Relaxed structures: ReSTe

In ReSTe, one Re atom in 8 was replaced by In or Ta. All runs used one cell of 24 atoms, in which the atoms and the lattice relaxed.

ReSTe (I-4m2), relaxed in PBE (GPAW):
{"group": "I-4m2", "cell": {"a": 7.188, "c": 10.161}, "sites": [["Re", "8i", 0, 0.1952, 0.0977], ["S", "8i", 0, 0.2578, 0.8712], ["Te", "8i", 0, 0.2556, 0.3721]]}

In substituting for Re in ReSTe (I-4m2), 1 in 8, spin-polarized, relaxed in PBE (GPAW):
24
Lattice="-0.3505 5.3629 -5.3629 0 5.018 5.018 10.4554 -0.3522 0.3522" pbc="T T T"
S 0.969 4.117 -4.117
Re 9.125 4.016 -4.016
S 8.712 6.323 -3.753
Te 6.394 3.575 -3.575
Te 0.713 6.682 -1.664
S 1.193 1.402 -1.402
In 3.647 6.419 -1.401
S 8.712 8.771 -1.305
S 3.972 3.829 -1.2
Te 9.016 3.545 -1.149
S 6.328 6.117 -1.099
Te 6.56 1.039 -1.039
Re 9.371 0.692 -0.692
Re 6.261 3.801 -0.741
Re 0.926 1.042 0.91
Te 3.708 1.204 1.091
Re 4.241 3.894 1.124
Te 1.363 3.829 1.189
Re 6.261 5.759 1.217
S 3.972 6.218 1.189
Te 9.016 6.167 1.473
S 6.517 3.45 1.568
Te 3.708 3.927 3.814
Re 0.926 4.108 3.976

Ta substituting for Re in ReSTe (I-4m2), 1 in 8, relaxed in PBE (GPAW):
24
Lattice="-0.0846 5.139 -5.139 0 5.0341 5.0341 10.2619 -0.084 0.084" pbc="T T T"
Re 9.183 4.073 -4.073
S 1.221 3.842 -3.842
Te 6.405 3.74 -3.74
Te 1.195 6.421 -1.387
S 1.272 1.339 -1.339
S 3.808 3.69 -1.319
Te 8.904 3.725 -1.273
S 6.474 6.33 -1.296
Te 6.431 1.24 -1.24
Re 6.13 4.009 -0.957
Ta 4.119 6.039 -1.005
Re 9.246 0.922 -0.922
Re 0.967 0.999 0.964
Re 4.124 4.034 1
Re 6.13 5.992 1.025
Te 3.753 1.269 1.242
Te 1.32 3.784 1.25
Te 8.904 6.307 1.309
S 3.808 6.353 1.344
S 8.924 1.237 1.373
S 6.423 3.681 1.353
S 8.924 3.662 3.797
Te 3.753 3.792 3.765
Re 0.967 4.07 4.035
